Relaxed structures: AgTlSe

In AgTlSe, one Se atom in 8 was replaced by Cl, As or Sb. All runs used one cell of 24 atoms, in which the atoms and the lattice relaxed.

AgTlSe (Pnma), relaxed in PBE (VASP):
{"group": "Pnma", "cell": {"a": 8.471, "b": 4.695, "c": 7.661}, "sites": [["Ag", "4c", 0.1769, 0.25, 0.4147], ["Se", "4c", 0.183, 0.75, 0.5992], ["Tl", "4c", 0.0037, 0.75, 0.1837]]}

Cl substituting for Se in AgTlSe (Pnma), 1 in 8, relaxed in PBE (VASP):
24
Lattice="0.005 4.7268 7.7837 0.005 -4.7268 7.7837 8.4118 -4.7268 0.0053" pbc="T T T"
Ag 5.709 -3.52 0.708
Tl 4.176 -1.182 2.501
Ag 1.271 0.917 3.036
Se 6.916 -3.531 3.163
Ag 6.845 -5.909 4.507
Ag 6.64 -1.182 4.508
Se 1.656 -1.182 4.737
Tl 4.158 -3.517 5.397
Tl 8.354 -8.225 6.258
Tl 8.354 -3.592 6.258
Se 5.88 -5.909 7.038
Se 5.791 -1.182 7.051
Ag 2.757 -1.182 7.197
Ag 2.937 -5.909 7.309
Ag 5.714 -3.57 8.492
Se 2.696 -3.53 8.587
Se 2.696 1.167 8.587
Tl 8.388 -1.182 8.974
Tl 0.103 -1.182 9.267
Tl 4.298 -1.182 10.23
Ag 1.276 1.446 10.82
Se 6.921 -3.56 10.947
Cl 1.762 -1.182 12.561
Tl 4.163 -3.574 13.18

As substituting for Se in AgTlSe (Pnma), 1 in 8, spin-polarized, relaxed in PBE (VASP):
24
Lattice="0.0148 4.6476 7.6565 0.0148 -4.6476 7.6565 8.5365 -4.6476 0.0156" pbc="T T T"
Ag 5.76 -3.509 0.648
Tl 4.358 -1.162 2.442
Se 6.892 -3.497 3.082
Ag 7.076 -5.81 4.516
Se 1.593 -1.162 4.564
Tl 4.256 -3.519 5.246
Tl 0.016 -3.472 6.28
Tl 0.016 1.148 6.28
Se 5.847 -5.81 6.916
Se 5.811 -1.162 6.858
Ag 2.755 -1.162 7.017
Ag 5.775 -3.462 8.305
Se 2.691 -3.516 8.398
Se 2.691 1.192 8.398
Tl 0.066 -1.162 9.083
Tl 8.501 -1.162 9.105
Tl 4.287 -1.162 10.098
Se 6.907 -3.475 10.739
Ag 1.627 -3.442 10.867
Ag 1.627 1.119 10.867
Ag 7.275 -5.81 12.207
As 1.524 -1.162 12.195
Tl 4.271 -3.453 12.903
Ag 2.647 -1.162 14.566

Sb substituting for Se in AgTlSe (Pnma), 1 in 8, spin-polarized, relaxed in PBE (VASP):
24
Lattice="0.0306 4.6835 7.7015 0.0306 -4.6835 7.7015 8.5696 -4.6835 0.0327" pbc="T T T"
Ag 5.781 -3.529 0.669
Tl 4.389 -1.171 2.462
Se 6.929 -3.524 3.102
Ag 7.037 -5.854 4.517
Se 1.608 -1.171 4.627
Ag 7.192 -1.171 4.594
Tl 4.3 -3.512 5.283
Tl 8.545 -8.112 6.365
Tl 8.545 -3.597 6.365
Se 5.842 -1.171 6.946
Se 5.867 -5.854 6.97
Ag 2.789 -1.171 7.074
Se 2.716 -3.53 8.448
Ag 5.812 -3.497 8.37
Se 2.716 1.188 8.448
Tl 8.541 -1.171 9.121
Tl 0.111 -1.171 9.164
Tl 4.378 -1.171 10.13
Se 6.96 -3.501 10.804
Ag 1.656 -3.577 10.888
Ag 1.656 1.236 10.888
Sb 1.584 -1.171 12.294
Tl 4.331 -3.513 12.985
Ag 2.854 -1.171 14.748
